Crystal record: As2SeS2 (Cm)

This crystal was built from As2Se3 (C2/m) by replacing 66.7% of the Se by S in an ordered pattern.

Method
VASP relaxed the cell in PBE+D3(BJ), with PBE PAW potentials (S, As, Se), a 370 eV cutoff, Gaussian smearing of 0.02 eV. That geometry also served for the hybrid HSE06+D3(BJ) (our DFT code).

Computing times, on virtual CPUs of a shared Intel Xeon (Granite Rapids) server
Method | k-points | One run
PBE+D3(BJ) (VASP) | 7×7×3 | not given
r2SCAN+rVV10 (our DFT code) | 7×7×3 | 3.2 min on 1 CPU
HSE06+D3(BJ) (our DFT code) | 4×4×2 | 4 min on 2 CPUs
One run is the wall time to compute the 10-atom cell from scratch, at fixed geometry with those k-points, plus any analysis of its bands, orbitals and charges, which differs between methods.

The HSE06+D3(BJ) k-mesh misses a band edge, which was reached by a step of 0.36 eV along the PBE+D3(BJ) bands. The formation energy's elemental references include the S8 molecule.

Properties
Property | Method and value
Band gap (eV) | PBE+D3(BJ) gives 0.73, HSE06+D3(BJ) gives 1.22
Formation energy (eV/atom) | PBE+D3(BJ) gives −0.168
Volume per atom (Å³) | PBE+D3(BJ) gives 21.32

In PBE+D3(BJ) the gap is indirect; the valence edge is mainly Se p and S p; the conduction edge is mainly As p and S p.

Stability
At 0 K, PBE+D3(BJ) finds no imaginary vibration at the zone centre. Its PBE+D3(BJ) energy of mixing from As2Se3 and As2S3 in the C2/m structure is +8 meV/atom.

Structure
The crystal is monoclinic, Cm (No. 8), with a = 12.947 Å, b = 3.628 Å, c = 9.118 Å, β = 95.3°. Its sites are As 2a (0.6165, 0, 0.448), 2a (0.3861, 0, 0.560), 2a (0.1997, 0, 0.133), 2a (0.7994, 0, 0.856); S 2a (0.0383, 0, 0.301), 2a (0.9638, 0, 0.711), 2a (0.2291, 0, 0.661), 2a (0.3651, 0, 0.028); Se 2a (0.7848, 0, 0.343), 2a (0.6172, 0, 0.959).